Relaxed structures: FeZnO3

In FeZnO3, one Zn atom in 8 was replaced by Ga or In. All runs used one cell of 40 atoms, in which the atoms and the lattice relaxed.

FeZnO3 (R-3), spin-polarized, relaxed in r2SCAN:
{"group": "R-3", "cell": {"a": 5.011, "c": 13.711}, "sites": [["Fe", "6c", 0, 0, 0.3474], ["O", "18f", 0.0169, 0.3744, 0.9216], ["Zn", "6c", 0, 0, 0.1369]]}

FeZnO3 (R-3), spin-polarized, relaxed in PBEsol (doubtful):
{"group": "R-3", "cell": {"a": 4.894, "c": 13.623}, "sites": [["Fe", "6c", 0, 0, 0.3403], ["O", "18f", 0.0136, 0.6378, 0.9239], ["Zn", "6c", 0, 0, 0.1342]]}

Ga substituting for Zn in FeZnO3 (R-3), 1 in 8, spin-polarized, relaxed in r2SCAN:
{"group": "R3", "cell": {"a": 10.033, "c": 13.676}, "sites": [["Fe", "3a", 0, 0, 0.3537], ["Fe", "3a", 0, 0, 0.6567], ["Fe", "9b", 0.1638, 0.8283, 0.9839], ["Fe", "9b", 0.1671, 0.3369, 0.6831], ["Ga", "3a", 0, 0, 0.149], ["O", "9b", 0.0028, 0.8156, 0.9164], ["O", "9b", 0.0044, 0.1495, 0.7433], ["O", "9b", 0.0093, 0.6566, 0.7414], ["O", "9b", 0.0204, 0.8519, 0.589], ["O", "9b", 0.0276, 0.3508, 0.5903], ["O", "9b", 0.1516, 0.1503, 0.2497], ["O", "9b", 0.1633, 0.496, 0.7495], ["O", "9b", 0.1705, 0.4775, 0.0784], ["Zn", "3a", 0, 0, 0.8643], ["Zn", "9b", 0.1647, 0.3388, 0.1973], ["Zn", "9b", 0.1658, 0.8313, 0.47]]}

Ga substituting for Zn in FeZnO3 (R-3), 1 in 8, spin-polarized, relaxed in PBEsol (doubtful):
{"group": "R3", "cell": {"a": 9.842, "c": 13.557}, "sites": [["Fe", "3a", 0, 0, 0.3563], ["Fe", "3a", 0, 0, 0.6604], ["Fe", "9b", 0.0047, 0.5045, 0.6581], ["Fe", "9b", 0.1676, 0.3353, 0.6728], ["Ga", "3a", 0, 0, 0.1473], ["O", "9b", 0.0051, 0.6841, 0.0716], ["O", "9b", 0.006, 0.175, 0.0742], ["O", "9b", 0.0166, 0.1612, 0.7424], ["O", "9b", 0.0205, 0.3502, 0.5925], ["O", "9b", 0.0254, 0.8517, 0.5907], ["O", "9b", 0.1528, 0.6764, 0.5862], ["O", "9b", 0.1629, 0.1472, 0.2505], ["O", "9b", 0.1729, 0.4763, 0.0833], ["Zn", "3a", 0, 0, 0.8662], ["Zn", "9b", 0.1678, 0.3362, 0.4658], ["Zn", "9b", 0.1686, 0.8311, 0.2017]]}

Ga substituting for Zn in FeZnO3 (R-3), 1 in 8, spin-polarized, relaxed in HSE06:
{"group": "R3", "cell": {"a": 10.042, "c": 13.739}, "sites": [["Fe", "3a", 0, 0, 0.3505], ["Fe", "3a", 0, 0, 0.6588], ["Fe", "9b", 0.1639, 0.8288, 0.985], ["Fe", "9b", 0.1678, 0.3371, 0.6824], ["Ga", "3a", 0, 0, 0.1485], ["O", "9b", 0.0047, 0.8152, 0.9176], ["O", "9b", 0.005, 0.1484, 0.7436], ["O", "9b", 0.0092, 0.6554, 0.7411], ["O", "9b", 0.0204, 0.8535, 0.5908], ["O", "9b", 0.0288, 0.3519, 0.5905], ["O", "9b", 0.1522, 0.1497, 0.2495], ["O", "9b", 0.1639, 0.4963, 0.7484], ["O", "9b", 0.1709, 0.4761, 0.0771], ["Zn", "3a", 0, 0, 0.8659], ["Zn", "9b", 0.1647, 0.3387, 0.1983], ["Zn", "9b", 0.1662, 0.8323, 0.4679]]}

In substituting for Zn in FeZnO3 (R-3), 1 in 8, spin-polarized, relaxed in r2SCAN:
{"group": "R3", "cell": {"a": 10.101, "c": 13.757}, "sites": [["Fe", "3a", 0, 0, 0.3557], ["Fe", "3a", 0, 0, 0.6503], ["Fe", "9b", 0.002, 0.5007, 0.3433], ["Fe", "9b", 0.1662, 0.8306, 0.9812], ["In", "3a", 0, 0, 0.1418], ["O", "9b", 0.0028, 0.8479, 0.2554], ["O", "9b", 0.0191, 0.1669, 0.7452], ["O", "9b", 0.0196, 0.6718, 0.7435], ["O", "9b", 0.0219, 0.339, 0.5901], ["O", "9b", 0.0265, 0.8417, 0.5886], ["O", "9b", 0.1457, 0.4772, 0.7441], ["O", "9b", 0.1634, 0.6849, 0.5895], ["O", "9b", 0.1771, 0.0247, 0.4177], ["Zn", "3a", 0, 0, 0.8631], ["Zn", "9b", 0.1666, 0.3355, 0.4675], ["Zn", "9b", 0.1706, 0.3438, 0.1969]]}

In substituting for Zn in FeZnO3 (R-3), 1 in 8, spin-polarized, relaxed in PBEsol (doubtful):
{"group": "R3", "cell": {"a": 9.835, "c": 13.713}, "sites": [["Fe", "3a", 0, 0, 0.3445], ["Fe", "3a", 0, 0, 0.6599], ["Fe", "9b", 0.0021, 0.5003, 0.3385], ["Fe", "9b", 0.1666, 0.8309, 0.9927], ["In", "3a", 0, 0, 0.1379], ["O", "9b", 0.0059, 0.688, 0.0751], ["O", "9b", 0.0074, 0.1957, 0.0755], ["O", "9b", 0.0133, 0.1587, 0.7418], ["O", "9b", 0.0206, 0.3487, 0.5905], ["O", "9b", 0.0242, 0.8511, 0.5898], ["O", "9b", 0.1528, 0.6737, 0.5916], ["O", "9b", 0.1577, 0.1502, 0.2582], ["O", "9b", 0.1733, 0.022, 0.4107], ["Zn", "3a", 0, 0, 0.8654], ["Zn", "9b", 0.1667, 0.8318, 0.4661], ["Zn", "9b", 0.17, 0.3426, 0.2004]]}
